Crystal record: Cr3Au3C (Fd-3m)

The starting structure is that of Pd3Cu3B (Fd-3m), with Cu replaced by Cr, Pd replaced by Au, and B replaced by C.

Method
VASP relaxed the atoms and the lattice in PBE, with PBE PAW potentials (C, Cr_pv, Au), a 520 eV cutoff, Gaussian smearing of 0.1 eV and 4×4×4 k-points along the computed cell's own vectors. The spins are collinear and spin–orbit coupling is left out, so no moment has an orbital part. An atom's moment is the part within a sphere round it, so the atoms' moments needn't add up to the cell's. In a test, such moments on V to Ni lay typically 0.2 to 0.4 μB from measured ordered moments. In a test, a search of spin orders like the one below ended with antiparallel spins for three in four known antiferromagnets, and with parallel ones for seven in eight ferromagnets.

Computing times, on virtual CPUs of a shared server
Method | k-points | Work | Runs | Total CPU time
PBE (VASP) | 4×4×4 | 1 cell of 28 atoms, relaxed | 5 | 4.8 h
A total includes any relaxation, mostly from another method's geometry, and further runs for band edges, spin states, other properties or references, whose cells and meshes can differ.

A machine-learned potential finds that the relaxed structure, once disturbed, distorts and gains about 420 meV per atom or more. The PBE formation energy is against the pure elements, each relaxed by the same method, and has no fitted corrections. In a test on known compounds, such values lay typically 0.05 eV per atom from measured enthalpies, and over 0.18 in one case of ten.

Results
Property | Method and value
Net spin moment of the 28-atom cell | PBE gives 11.57 μB
Formation energy | PBE gives 0.774 eV/atom
Volume | PBE gives 14.57 Å³ per atom

In PBE the state given has antiparallel spins that don't cancel, and no gap or one of under 0.1 eV. Its spins started with sizes of 3 μB on Cr. The crystal was first relaxed from a start with parallel spins, and two other patterns of signs were then tried at that geometry. The first state is the one given. The nearest other had antiparallel spins that don't cancel, with a net moment of 5.31 μB for this cell, and lay 48 meV per atom of Cr above it. An order that wasn't tried may lie lower. The relaxation kept the symmetry of the atoms and their starting spins. Any distortions of under 0.02 Å were then averaged out.

As the formation energy is positive, the crystal is unstable against its elements in this method.

Structure
The crystal is cubic, Fd-3m (No. 227, origin choice 1), with a = 11.774 Å. These and the sites are of the conventional cell, and the computed one has 28 atoms.

Element | Site | Position | Spin moment in PBE (μB)
C | 16d | 0.1250, 0.1250, 0.6250 | −0.04
Cr | 32e | 0.1686, 0.1686, 0.3314 | 2.55
Cr | 16c | 0.1250, 0.1250, 0.1250 | −2.35
Au | 48f | 0, 0, 0.2980 | 0.00